Relaxed structures: Li2TaNbO6

One point defect at a time was put into Li2TaNbO6: Nb-on-Li antisite (site 1 of 2); Nb-on-Ta antisite. The perfect cell has 40 atoms. Its lattice was held, and the atoms relaxed.

A neutral Nb-on-Li antisite (site 1 of 2) in Li2TaNbO6 (R3), 40-atom cell, spin-polarized, relaxed in PBE (VASP):
{"group": "R3", "cell": {"a": 10.5, "c": 14.453}, "sites": [["Li", "3a", 0, 0, 0.367], ["Li", "9b", 0.1667, 0.3339, 0.9746], ["Li", "9b", 0.175, 0.3628, 0.6918], ["Nb", "3a", 0, 0, 0.6556], ["Nb", "3a", 0, 0, 0.8433], ["Nb", "9b", 0.166, 0.8324, 0.1865], ["O", "9b", 0.0071, 0.659, 0.24], ["O", "9b", 0.0113, 0.1838, 0.5815], ["O", "9b", 0.0137, 0.1605, 0.2444], ["O", "9b", 0.021, 0.3471, 0.0909], ["O", "9b", 0.0242, 0.8504, 0.0903], ["O", "9b", 0.1593, 0.6769, 0.0934], ["O", "9b", 0.17, 0.1529, 0.7443], ["O", "9b", 0.1758, 0.0251, 0.9081], ["Ta", "3a", 0, 0, 0.1513], ["Ta", "9b", 0.0001, 0.5006, 0.1485]]}

A neutral Nb-on-Ta antisite in Li2TaNbO6 (R3), 40-atom cell, relaxed in PBE (VASP):
{"group": "R3", "cell": {"a": 10.5, "c": 14.453}, "sites": [["Li", "3a", 0, 0, 0.3588], ["Li", "3a", 0, 0, 0.645], ["Li", "9b", 0.0022, 0.4988, 0.3603], ["Li", "9b", 0.1673, 0.8304, 0.9778], ["Nb", "3a", 0, 0, 0.1438], ["Nb", "3a", 0, 0, 0.8541], ["Nb", "9b", 0.0004, 0.4986, 0.8542], ["O", "9b", 0.0066, 0.6891, 0.576], ["O", "9b", 0.0083, 0.1899, 0.5767], ["O", "9b", 0.0152, 0.1593, 0.2431], ["O", "9b", 0.0226, 0.8488, 0.0889], ["O", "9b", 0.0228, 0.3488, 0.0891], ["O", "9b", 0.1518, 0.6751, 0.0883], ["O", "9b", 0.1588, 0.1442, 0.7553], ["O", "9b", 0.1744, 0.0237, 0.9099], ["Ta", "9b", 0.0003, 0.5014, 0.1465]]}
